Relaxed structures: Mg3Y3Cu2Ga

In Mg3Y3Cu2Ga, one Mg atom in 9 was replaced by Li, Zn or Cd. All runs used one cell of 27 atoms, in which the atoms and the lattice relaxed.

Mg3Y3Cu2Ga (P-62m), relaxed in r2SCAN:
{"group": "P-62m", "cell": {"a": 7.45, "c": 4.095}, "sites": [["Cu", "2d", "1/3", "2/3", 0.5], ["Ga", "1a", 0, 0, 0], ["Mg", "3g", 0, 0.7533, 0.5], ["Y", "3f", 0, 0.4165, 0]]}

Mg3Y3Cu2Ga (started in P-62m), relaxed in PBEsol:
{"group": "P31m", "cell": {"a": 7.361, "c": 4.071}, "sites": [["Cu", "2b", "1/3", "2/3", 0.5], ["Ga", "1a", 0, 0, 0.9998], ["Mg", "3c", 0, 0.7507, 0.5], ["Y", "3c", 0, 0.4164, 0.0001]]}

Mg3Y3Cu2Ga (started in P-62m), relaxed in HSE06:
{"group": "P31m", "cell": {"a": 7.492, "c": 4.122}, "sites": [["Cu", "2b", "1/3", "2/3", 0.5001], ["Ga", "1a", 0, 0, 0.9998], ["Mg", "3c", 0, 0.2463, 0.4999], ["Y", "3c", 0, 0.5842, 0.0001]]}

Li substituting for Mg in Mg3Y3Cu2Ga (P-62m), 1 in 9, relaxed in r2SCAN:
27
Lattice="7.6089 0.0178 3.9076 -3.7885 6.5619 3.9066 -3.8199 -6.5806 3.9076" pbc="T T T"
Ga -0.032 0.056 0.039
Mg -0.948 -1.664 1.938
Mg 1.915 -0.011 1.938
Li -0.929 1.609 1.945
Ga -0.036 0.062 3.85
Y -2.257 -3.838 3.916
Y 1.566 -2.713 3.9
Y -3.158 0.005 3.89
Y 4.452 0.036 3.916
Y 1.574 2.738 3.89
Y -2.182 3.779 3.884
Mg -0.934 -1.639 5.844
Mg 1.887 -0.01 5.844
Cu -0.011 -4.375 5.852
Cu 3.795 -2.178 5.852
Cu -3.787 -2.146 5.86
Mg -5.703 -0.02 5.894
Mg -0.941 1.629 5.887
Cu -3.797 2.171 5.871
Cu 3.752 2.206 5.86
Cu 0.018 4.374 5.871
Mg 2.869 4.929 5.894
Y 1.593 -2.759 7.842
Y -3.14 -0.009 7.824
Ga 0.021 -0.036 7.835
Y 1.577 2.715 7.824
Mg -0.948 1.643 9.75

Li substituting for Mg in Mg3Y3Cu2Ga (P-62m), 1 in 9, relaxed in PBEsol:
27
Lattice="7.4885 0.0258 3.9189 -3.7225 6.4475 3.9199 -3.7665 -6.4723 3.9189" pbc="T T T"
Ga -0.035 0.061 0.039
Mg -0.944 -1.643 1.942
Mg 1.895 -0.004 1.942
Li -0.92 1.593 1.954
Y -2.223 -3.775 3.927
Y 1.535 -2.659 3.909
Y -3.107 0.003 3.902
Y 4.381 0.038 3.927
Ga -0.037 0.064 3.862
Y 1.551 2.692 3.902
Y -2.145 3.716 3.893
Mg 2.781 -4.817 5.859
Cu -0.014 -4.302 5.868
Cu -3.729 -2.124 5.88
Cu 3.732 -2.138 5.868
Mg -0.926 -1.623 5.864
Mg -5.601 -0.023 5.912
Mg 1.869 -0.009 5.864
Mg -0.933 1.616 5.904
Cu -3.735 2.13 5.889
Cu 3.703 2.167 5.88
Cu 0.023 4.3 5.889
Mg 2.821 4.839 5.912
Y -3.089 -0.01 7.847
Y 1.553 2.67 7.847
Y 1.568 -2.717 7.872
Ga 0.02 -0.034 7.859

Li substituting for Mg in Mg3Y3Cu2Ga (P-62m), 1 in 9, relaxed in HSE06:
27
Lattice="7.6715 0.0217 3.9126 -3.8165 6.6103 3.9116 -3.8546 -6.6329 3.9126" pbc="T T T"
Ga -0.032 0.056 0.049
Mg -0.966 -1.684 1.941
Mg 1.941 -0.005 1.941
Li -0.941 1.63 1.947
Ga -0.037 0.064 3.843
Y -2.288 -3.879 3.921
Y 1.573 -2.724 3.903
Y -3.175 0.003 3.895
Y 4.504 0.042 3.921
Y 1.585 2.752 3.895
Y -2.202 3.814 3.899
Mg -0.944 -1.655 5.846
Mg 1.905 -0.01 5.846
Cu -0.012 -4.408 5.857
Cu -3.822 -2.164 5.868
Cu 3.824 -2.193 5.857
Mg -5.749 -0.025 5.907
Mg -0.949 1.643 5.893
Cu -3.828 2.182 5.881
Cu 3.785 2.228 5.868
Cu 0.024 4.406 5.881
Mg 2.896 4.966 5.907
Y 1.596 -2.765 7.843
Y -3.148 -0.012 7.834
Ga 0.022 -0.038 7.845
Y 1.584 2.72 7.834
Mg -0.957 1.658 9.765

Zn substituting for Mg in Mg3Y3Cu2Ga (P-62m), 1 in 9, relaxed in r2SCAN:
27
Lattice="7.627 0.0294 3.8627 -3.787 6.5593 3.8607 -3.839 -6.5904 3.8627" pbc="T T T"
Ga -0.042 0.073 0.099
Mg -0.967 -1.702 1.934
Mg 1.957 -0.014 1.934
Zn -0.999 1.73 1.92
Y 1.561 -2.704 3.848
Y -3.161 0.017 3.827
Ga -0.065 0.112 3.752
Y 1.565 2.746 3.827
Y -2.169 3.756 3.846
Y -2.321 -3.868 3.898
Y 4.51 0.076 3.898
Mg -0.951 -1.639 5.736
Mg 1.895 0.004 5.736
Cu -0.013 -4.384 5.769
Cu -3.828 -2.205 5.795
Cu 3.803 -2.181 5.769
Mg -5.72 -0.04 5.848
Cu -3.805 2.155 5.817
Cu 3.824 2.213 5.795
Cu 0.037 4.373 5.817
Mg 2.895 4.933 5.848
Mg -0.937 1.623 5.857
Y 1.601 -2.773 7.749
Ga 0.042 -0.072 7.73
Y -3.138 -0.027 7.728
Y 1.593 2.704 7.728
Mg -0.943 1.633 9.597

Zn substituting for Mg in Mg3Y3Cu2Ga (P-62m), 1 in 9, relaxed in PBEsol:
27
Lattice="7.5446 0.0299 3.8344 -3.7454 6.4872 3.8324 -3.7982 -6.5189 3.8344" pbc="T T T"
Ga -0.041 0.07 0.112
Mg -0.972 -1.706 1.922
Mg 1.963 -0.012 1.922
Zn -1.001 1.733 1.903
Ga -0.067 0.116 3.711
Y 1.542 -2.671 3.817
Y -3.127 0.021 3.795
Y 1.546 2.718 3.795
Y -2.147 3.718 3.821
Y -2.303 -3.832 3.874
Y 4.471 0.078 3.874
Cu -0.011 -4.335 5.725
Cu 3.76 -2.158 5.725
Mg -0.949 -1.633 5.687
Mg 1.889 0.006 5.687
Cu -3.791 -2.189 5.752
Mg -5.641 -0.041 5.81
Mg -0.935 1.62 5.807
Cu -3.765 2.127 5.777
Cu 3.791 2.188 5.752
Cu 0.041 4.324 5.777
Mg 2.856 4.864 5.81
Y 1.58 -2.736 7.69
Ga 0.04 -0.07 7.674
Y -3.093 -0.028 7.67
Y 1.571 2.665 7.67
Mg -0.941 1.63 9.533

Zn substituting for Mg in Mg3Y3Cu2Ga (P-62m), 1 in 9, relaxed in HSE06:
27
Lattice="7.6987 0.0312 3.8581 -3.8213 6.6187 3.856 -3.8763 -6.6517 3.8581" pbc="T T T"
Ga -0.036 0.063 0.104
Mg -0.983 -1.731 1.93
Mg 1.991 -0.014 1.93
Zn -1.012 1.753 1.918
Ga -0.054 0.094 3.743
Y 1.574 -2.726 3.842
Y -3.173 0.023 3.823
Y 1.567 2.759 3.823
Y -2.197 3.805 3.845
Y -2.354 -3.915 3.894
Y 4.567 0.081 3.894
Mg -0.964 -1.662 5.732
Mg 1.921 0.004 5.732
Cu -0.016 -4.423 5.764
Cu -3.864 -2.22 5.787
Cu 3.839 -2.198 5.764
Mg -5.767 -0.04 5.84
Mg -0.948 1.641 5.836
Cu -3.844 2.173 5.808
Cu 3.854 2.236 5.787
Cu 0.04 4.416 5.808
Mg 2.918 4.974 5.84
Y 1.606 -2.781 7.736
Ga 0.035 -0.061 7.721
Y -3.149 -0.022 7.717
Y 1.594 2.716 7.717
Mg -0.955 1.654 9.599

Cd substituting for Mg in Mg3Y3Cu2Ga (P-62m), 1 in 9, relaxed in r2SCAN:
27
Lattice="7.4501 0.0158 4.0887 -3.7114 6.4284 4.0888 -3.7387 -6.4441 4.0887" pbc="T T T"
Mg -0.912 -1.592 2.049
Mg 1.835 -0.007 2.049
Cd -0.935 1.619 2.033
Y -2.202 -3.765 4.106
Y 1.547 -2.679 4.096
Y -3.086 0.008 4.071
Ga -0.002 0.003 4.092
Y 4.361 0.025 4.106
Y 1.536 2.676 4.071
Y -2.149 3.722 4.063
Ga -3.7 6.409 4.084
Cu -0.009 -4.297 6.139
Cu -3.719 -2.126 6.128
Cu 3.726 -2.141 6.139
Mg -0.924 -1.588 6.137
Mg 1.838 0.006 6.137
Cu -3.715 2.135 6.133
Cu 3.7 2.157 6.128
Cu 0.009 4.285 6.133
Mg -0.914 1.583 6.152
Y 1.555 -2.693 8.198
Y -3.111 0.001 8.179
Ga 0.003 -0.005 8.178
Y 1.554 2.695 8.179
Mg -0.93 -1.592 10.213
Mg 1.843 0.009 10.213
Mg -0.912 1.58 10.212

Cd substituting for Mg in Mg3Y3Cu2Ga (P-62m), 1 in 9, relaxed in PBEsol:
27
Lattice="7.3672 0.0182 4.0592 -3.6678 6.3528 4.0593 -3.6994 -6.371 4.0592" pbc="T T T"
Mg -0.915 -1.592 2.034
Mg 1.836 -0.004 2.034
Cd -0.929 1.609 2.019
Y -3.051 0.008 4.04
Y 1.519 2.646 4.04
Y -2.124 3.678 4.031
Y -2.181 -3.723 4.078
Y 1.527 -2.645 4.064
Ga -0.004 0.007 4.06
Y 4.315 0.027 4.078
Ga -3.66 6.339 4.059
Cu -0.009 -4.247 6.093
Cu -3.68 -2.109 6.085
Cu 3.683 -2.115 6.093
Mg -0.924 -1.587 6.091
Mg 1.836 0.006 6.091
Mg -0.914 1.583 6.107
Cu -3.674 2.109 6.088
Cu 3.666 2.132 6.085
Cu 0.011 4.236 6.088
Y 1.537 -2.662 8.141
Y -3.073 0.001 8.119
Ga 0.003 -0.006 8.121
Y 1.536 2.662 8.119
Mg -0.93 -1.59 10.142
Mg 1.843 0.01 10.142
Mg -0.912 1.58 10.139

Cd substituting for Mg in Mg3Y3Cu2Ga (P-62m), 1 in 9, relaxed in HSE06:
27
Lattice="7.4976 0.0217 4.1144 -3.73 6.4606 4.1145 -3.7676 -6.4823 4.1144" pbc="T T T"
Cd -0.935 1.62 2.042
Mg -0.916 -1.602 2.062
Mg 1.845 -0.008 2.062
Y -2.224 -3.793 4.134
Y 1.554 -2.692 4.125
Y -3.098 0.008 4.094
Ga -0.002 0.004 4.117
Y 4.397 0.03 4.134
Y 1.542 2.687 4.094
Y -2.16 3.741 4.084
Ga -3.717 6.438 4.109
Cu -0.013 -4.322 6.178
Cu 3.749 -2.15 6.178
Cu -3.744 -2.142 6.166
Mg -0.932 -1.594 6.176
Mg 1.847 0.01 6.176
Mg -0.919 1.591 6.187
Cu -3.738 2.142 6.172
Cu 3.727 2.171 6.166
Cu 0.014 4.309 6.172
Y -3.123 0.004 8.231
Ga 0 0.001 8.229
Y 1.558 2.707 8.231
Y 1.559 -2.7 8.251
Mg -0.937 -1.599 10.276
Mg 1.853 0.012 10.276
Mg -0.917 1.588 10.283
